Magnetic moments of Ba4Ti2MnO10 (I4/mmm)

The starting structure is that of Sr4Ti3O10 (I4/mmm), with the Ti on one of its sites replaced by Mn, and Sr replaced by Ba.

VASP relaxed the atoms and the lattice in PBE+U, with PBE PAW potentials (O, Ti_pv, Mn_pv, Ba_sv_GW), a 520 eV cutoff, Gaussian smearing of 0.05 eV, U = 3.9 eV on Mn d and 6×6×6 k-points along the computed cell's own vectors. r2SCAN was run once at that geometry, with no U, from the same starting spins. The spins are collinear and spin–orbit coupling is left out, so no moment has an orbital part. An atom's moment is the part within a sphere round it, so the atoms' moments needn't add up to the cell's. In a test, such moments on V to Ni lay typically 0.2 to 0.4 μB from measured ordered moments.

Computing times, on virtual CPUs of a shared Intel Xeon server
Method | k-points | Work | Runs | Total CPU time
PBE+U (VASP) | 6×6×6 | 1 cell of 17 atoms, relaxed | 3 | 4.9 h
r2SCAN (VASP) | 6×6×6 | 1 cell of 17 atoms, fixed geometry | 1 | 96 min
A total includes any relaxation, mostly from another method's geometry, and further runs for band edges, spin states, other properties or references, whose cells and meshes can differ.

In a metal, r2SCAN tends to overstate moments. The PBE+U formation energy is against the pure elements, each relaxed by the same method but with no U on Mn. It includes the fitted corrections of Wang et al. (2021) that the Materials Project uses: −0.687 eV for each O and −1.668 eV for each Mn. In a test on known compounds, such values lay typically 0.05 eV per atom from measured enthalpies, and over 0.18 in one case of ten. It doesn't show whether the crystal is stable against other compounds.

Net spin moment of the 17-atom cell: PBE+U gives 3.52 μB, r2SCAN gives 3.08 μB
Formation energy: PBE+U gives −3.144 eV/atom
Volume: PBE+U gives 14.05 Å³ per atom

In PBE+U the state given has parallel spins, and no gap or one of under 0.1 eV. Its spins started with sizes of 0.6 μB on Ti and 5 μB on Mn. The crystal was relaxed from a start with parallel spins. No other order was tried, so the true one is left open. The relaxation kept the symmetry of the atoms and their starting spins. Any distortions of under 0.02 Å were then averaged out. r2SCAN reached another spin state than PBE+U did.

The crystal is tetragonal (I4/mmm). Its 17-atom cell in extended XYZ format, in Å:
17
Lattice="0 -4.0377 0 -4.0377 0 0 2.0188 -2.0188 -14.6471" pbc="T T T"
O -2.019 -4.038 -10.641
O 0 -4.038 -5.959
O -2.019 -2.019 -8.688
O -2.019 0 0
O 0 -2.019 0
O -2.019 -2.019 -12.672
O 0 -4.038 -1.975
O 0 -2.019 -10.641
O -2.019 -4.038 -4.006
O 0 -2.019 -4.006
Ti 0 -4.038 -4.011
Ti -2.019 -2.019 -10.636
Mn 0 0 0
Ba 0 -4.038 -12.714
Ba -2.019 -2.019 -1.933
Ba -2.019 -2.019 -5.879
Ba 0 -4.038 -8.768

Spin moments in μB, in the same order of atoms:
PBE+U: 0.01 0.00 0.00 −0.06 −0.06 0.00 0.00 0.01 0.01 0.01 0.00 0.00 3.50 0.00 0.00 0.00 0.00
r2SCAN: 0.00 −0.01 −0.01 0.01 0.01 0.01 0.01 0.00 0.00 0.00 0.00 0.00 2.94 0.00 0.00 0.00 0.00